Relaxed structures: Y4Pd3Cu

One point defect at a time was put into Y4Pd3Cu: Pd-on-Cu antisite; Y vacancy (next to 2 Cu and 5 Pd); Pd interstitial. The perfect cell has 32 atoms. Its lattice was held, and the atoms relaxed.

Y4Pd3Cu (Pmm2), relaxed in r2SCAN+SOC:
{"group": "Pmm2", "cell": {"a": 3.758, "b": 4.522, "c": 10.438}, "sites": [["Cu", "1c", 0.5, 0, 0.0621], ["Pd", "1a", 0, 0, 0.5527], ["Pd", "1b", 0, 0.5, 0.7242], ["Pd", "1d", 0.5, 0.5, 0.2143], ["Y", "1a", 0, 0, 0.276], ["Y", "1b", 0, 0.5, 0.0006], ["Y", "1c", 0.5, 0, 0.7761], ["Y", "1d", 0.5, 0.5, 0.5001]]}

A neutral Pd-on-Cu antisite in Y4Pd3Cu (Pmm2), 32-atom cell, relaxed in r2SCAN:
{"group": "Fmm2", "cell": {"a": 9.046, "b": 15.038, "c": 20.869}, "sites": [["Cu", "4a", 0, 0, 0.8443], ["Cu", "8c", 0, 0.2498, 0.8438], ["Pd", "4a", 0, 0, 0.3483], ["Pd", "8b", 0.25, 0.25, 0.268], ["Pd", "8c", 0, 0.125, 0.0988], ["Pd", "8c", 0, 0.1258, 0.5984], ["Pd", "8d", 0.2436, 0, 0.7654], ["Pd", "16e", 0.25, 0.1257, 0.513], ["Y", "4a", 0, 0, 0.4869], ["Y", "4a", 0, 0, 0.9872], ["Y", "8b", 0.25, 0.25, 0.1252], ["Y", "8c", 0, 0.1243, 0.2373], ["Y", "8c", 0, 0.1254, 0.7368], ["Y", "8c", 0, 0.2495, 0.9869], ["Y", "8d", 0.2494, 0, 0.6247], ["Y", "16e", 0.2499, 0.1246, 0.8747]]}

A neutral Pd-on-Cu antisite in Y4Pd3Cu (Pmm2), 32-atom cell, relaxed in PBEsol:
{"group": "Fmm2", "cell": {"a": 8.959, "b": 14.808, "c": 20.693}, "sites": [["Cu", "4a", 0, 0, 0.8441], ["Cu", "8c", 0, 0.2499, 0.8437], ["Pd", "4a", 0, 0, 0.3481], ["Pd", "8b", 0.25, 0.25, 0.2681], ["Pd", "8c", 0, 0.1251, 0.0985], ["Pd", "8c", 0, 0.1258, 0.5982], ["Pd", "8d", 0.244, 0, 0.7656], ["Pd", "16e", 0.2499, 0.1258, 0.0132], ["Y", "4a", 0, 0, 0.4866], ["Y", "4a", 0, 0, 0.9869], ["Y", "8b", 0.25, 0.25, 0.1255], ["Y", "8c", 0, 0.1242, 0.2368], ["Y", "8c", 0, 0.1254, 0.7363], ["Y", "8c", 0, 0.2497, 0.9865], ["Y", "8d", 0.2494, 0, 0.6251], ["Y", "16e", 0.2499, 0.1246, 0.8751]]}

A neutral Pd-on-Cu antisite in Y4Pd3Cu (Pmm2), 32-atom cell, relaxed in r2SCAN+SOC:
{"group": "Fmm2", "cell": {"a": 9.044, "b": 15.032, "c": 20.876}, "sites": [["Cu", "4a", 0, 0, 0.8442], ["Cu", "8c", 0, 0.2498, 0.8437], ["Pd", "4a", 0, 0, 0.3483], ["Pd", "8b", 0.25, 0.25, 0.2681], ["Pd", "8c", 0, 0.1251, 0.0988], ["Pd", "8c", 0, 0.1257, 0.5984], ["Pd", "8d", 0.2436, 0, 0.7654], ["Pd", "16e", 0.25, 0.1257, 0.013], ["Y", "4a", 0, 0, 0.4869], ["Y", "4a", 0, 0, 0.9873], ["Y", "8b", 0.25, 0.25, 0.1252], ["Y", "8c", 0, 0.1243, 0.2373], ["Y", "8c", 0, 0.1254, 0.7368], ["Y", "8c", 0, 0.2496, 0.9869], ["Y", "8d", 0.2495, 0, 0.6246], ["Y", "16e", 0.25, 0.1246, 0.8747]]}

A neutral Y vacancy (next to 2 Cu and 5 Pd) in Y4Pd3Cu (Pmm2), 32-atom cell, relaxed in r2SCAN:
{"group": "Fmm2", "cell": {"a": 9.046, "b": 15.038, "c": 20.869}, "sites": [["Cu", "8c", 0, 0.1215, 0.215], ["Cu", "8c", 0, 0.1224, 0.7202], ["Pd", "4a", 0, 0, 0.4754], ["Pd", "4a", 0, 0, 0.9691], ["Pd", "8b", 0.25, 0.25, 0.3888], ["Pd", "8c", 0, 0.2474, 0.4743], ["Pd", "8d", 0.2473, 0, 0.3874], ["Pd", "16e", 0.2453, 0.1274, 0.6434], ["Y", "4a", 0, 0, 0.6118], ["Y", "8b", 0.25, 0.25, 0.2498], ["Y", "8c", 0, 0.1239, 0.362], ["Y", "8c", 0, 0.1241, 0.8625], ["Y", "8c", 0, 0.2477, 0.6127], ["Y", "8d", 0.2473, 0, 0.2476], ["Y", "16e", 0.2452, 0.1244, 0.0015]]}

A neutral Y vacancy (next to 2 Cu and 5 Pd) in Y4Pd3Cu (Pmm2), 32-atom cell, relaxed in PBEsol:
{"group": "Fmm2", "cell": {"a": 8.959, "b": 14.808, "c": 20.693}, "sites": [["Cu", "8c", 0, 0.1195, 0.2145], ["Cu", "8c", 0, 0.1227, 0.72], ["Pd", "4a", 0, 0, 0.4747], ["Pd", "4a", 0, 0, 0.9696], ["Pd", "8b", 0.25, 0.25, 0.3889], ["Pd", "8c", 0, 0.2468, 0.4741], ["Pd", "8d", 0.2477, 0, 0.3877], ["Pd", "16e", 0.2457, 0.1264, 0.6433], ["Y", "4a", 0, 0, 0.6112], ["Y", "8b", 0.25, 0.25, 0.2498], ["Y", "8c", 0, 0.124, 0.3615], ["Y", "8c", 0, 0.1245, 0.8624], ["Y", "8c", 0, 0.2485, 0.6124], ["Y", "8d", 0.2492, 0, 0.2486], ["Y", "16e", 0.245, 0.1243, 0.0019]]}

A neutral Y vacancy (next to 2 Cu and 5 Pd) in Y4Pd3Cu (Pmm2), 32-atom cell, relaxed in r2SCAN+SOC:
{"group": "Fmm2", "cell": {"a": 9.044, "b": 15.032, "c": 20.876}, "sites": [["Cu", "8c", 0, 0.1217, 0.215], ["Cu", "8c", 0, 0.1224, 0.7202], ["Pd", "4a", 0, 0, 0.4754], ["Pd", "4a", 0, 0, 0.9692], ["Pd", "8b", 0.25, 0.25, 0.3888], ["Pd", "8c", 0, 0.2472, 0.4743], ["Pd", "8d", 0.2473, 0, 0.3874], ["Pd", "16e", 0.2454, 0.1275, 0.6435], ["Y", "4a", 0, 0, 0.6117], ["Y", "8b", 0.25, 0.25, 0.2497], ["Y", "8c", 0, 0.1239, 0.362], ["Y", "8c", 0, 0.1241, 0.8626], ["Y", "8c", 0, 0.2477, 0.6126], ["Y", "8d", 0.2473, 0, 0.2475], ["Y", "16e", 0.2452, 0.1244, 0.0015]]}

A neutral Pd interstitial in Y4Pd3Cu (Pmm2), 32-atom cell, relaxed in r2SCAN:
{"group": "Fmm2", "cell": {"a": 9.046, "b": 15.038, "c": 20.869}, "sites": [["Cu", "8c", 0, 0.1378, 0.2195], ["Cu", "8c", 0, 0.1451, 0.7175], ["Pd", "4a", 0, 0, 0.4747], ["Pd", "4a", 0, 0, 0.774], ["Pd", "4a", 0, 0, 0.9733], ["Pd", "8b", 0.25, 0.25, 0.3915], ["Pd", "8c", 0, 0.2493, 0.9758], ["Pd", "8d", 0.2493, 0, 0.8854], ["Pd", "16e", 0.2485, 0.1277, 0.1417], ["Y", "4a", 0, 0, 0.1087], ["Y", "4a", 0, 0, 0.6195], ["Y", "8b", 0.25, 0.25, 0.2514], ["Y", "8c", 0, 0.1265, 0.3645], ["Y", "8c", 0, 0.13, 0.8668], ["Y", "8c", 0, 0.2481, 0.1093], ["Y", "8d", 0.2123, 0, 0.2466], ["Y", "16e", 0.2455, 0.123, 0.5011]]}

A neutral Pd interstitial in Y4Pd3Cu (Pmm2), 32-atom cell, relaxed in PBEsol:
{"group": "Fmm2", "cell": {"a": 8.959, "b": 14.808, "c": 20.693}, "sites": [["Cu", "8c", 0, 0.1395, 0.2192], ["Cu", "8c", 0, 0.1473, 0.7173], ["Pd", "4a", 0, 0, 0.4747], ["Pd", "4a", 0, 0, 0.7731], ["Pd", "4a", 0, 0, 0.9733], ["Pd", "8b", 0.25, 0.25, 0.3919], ["Pd", "8c", 0, 0.2496, 0.9753], ["Pd", "8d", 0.249, 0, 0.8854], ["Pd", "16e", 0.2485, 0.1282, 0.1419], ["Y", "4a", 0, 0, 0.1087], ["Y", "4a", 0, 0, 0.6196], ["Y", "8b", 0.25, 0.25, 0.2525], ["Y", "8c", 0, 0.1263, 0.3643], ["Y", "8c", 0, 0.1299, 0.8664], ["Y", "8c", 0, 0.2482, 0.1084], ["Y", "8d", 0.2109, 0, 0.2469], ["Y", "16e", 0.246, 0.1229, 0.5015]]}

A neutral Pd interstitial in Y4Pd3Cu (Pmm2), 32-atom cell, relaxed in r2SCAN+SOC:
{"group": "Fmm2", "cell": {"a": 9.044, "b": 15.032, "c": 20.876}, "sites": [["Cu", "8c", 0, 0.1379, 0.2194], ["Cu", "8c", 0, 0.1451, 0.7174], ["Pd", "4a", 0, 0, 0.4747], ["Pd", "4a", 0, 0, 0.7739], ["Pd", "4a", 0, 0, 0.9734], ["Pd", "8b", 0.25, 0.25, 0.3915], ["Pd", "8c", 0, 0.2492, 0.9757], ["Pd", "8d", 0.2493, 0, 0.8853], ["Pd", "16e", 0.2485, 0.1278, 0.1417], ["Y", "4a", 0, 0, 0.1087], ["Y", "4a", 0, 0, 0.6195], ["Y", "8b", 0.25, 0.25, 0.2516], ["Y", "8c", 0, 0.1264, 0.3646], ["Y", "8c", 0, 0.1298, 0.8669], ["Y", "8c", 0, 0.2481, 0.1093], ["Y", "8d", 0.2122, 0, 0.2466], ["Y", "16e", 0.2455, 0.1229, 0.5011]]}
